Computed properties of GeGaSbTe4 (I-4m2)

This crystal was modelled from GeBiSbTe4 (I-4m2; itself made from GeSb2Te4 by substitution) by replacing Bi by Ga.

Quantum ESPRESSO relaxed the cell in PBE, with GBRV 1.5 ultrasoft PBE pseudopotentials, cutoffs of 50 Ry for the orbitals and 400 Ry for the density, and Gaussian smearing of 0.1 eV. A copy was also relaxed with the machine-learned potential PET-OMat-S.

Computing times, on virtual CPUs of a shared server
Method | k-points | One run
PBE (Quantum ESPRESSO) | 8×8×8 | 3 min on 8 CPUs
PET-OMat-S | n/a | under 1 s on 1 CPU
One run is the wall time to compute the 7-atom cell from scratch, at fixed geometry with those k-points, plus any analysis of its bands, orbitals and charges, which differs between methods.

A machine-learned potential finds that this structure, once disturbed, distorts and gains at least 64 meV per atom. The density of states is a broadened average over interpolated bands, and can be 20% or more from the value at the Fermi level itself. The orbitals' densities at the program's own Fermi level add up to more than the PBE density of states. Two such values in three are over 10% too low, and some by half.

Method | Formation energy (eV/atom) | Volume per atom (Å³) | Density of states at E_F (states/eV per atom)
PBE | −0.017 | 30.70 | 0.37
PET-OMat-S | −0.027 | 30.94 | n/a

It has no band gap in PBE, and the states at the Fermi level are mainly Te p.

At 0 K, PET-OMat-S finds it unstable, with imaginary vibration at the zone centre (down to 101i cm⁻¹).

data_GeGaSbTe4
_symmetry_space_group_name_H-M 'I-4m2'
_symmetry_Int_Tables_number 119
_cell_length_a 6.044
_cell_length_b 6.044
_cell_length_c 11.764
_cell_angle_alpha 90
_cell_angle_beta 90
_cell_angle_gamma 90
loop_
_atom_site_label
_atom_site_fract_x
_atom_site_fract_y
_atom_site_fract_z
Ge1 0 0 0
Sb1 0 0 0.5
Te1 0.5 0 0.0134
Te2 0 0 0.2439
Ga1 0.5 0 0.25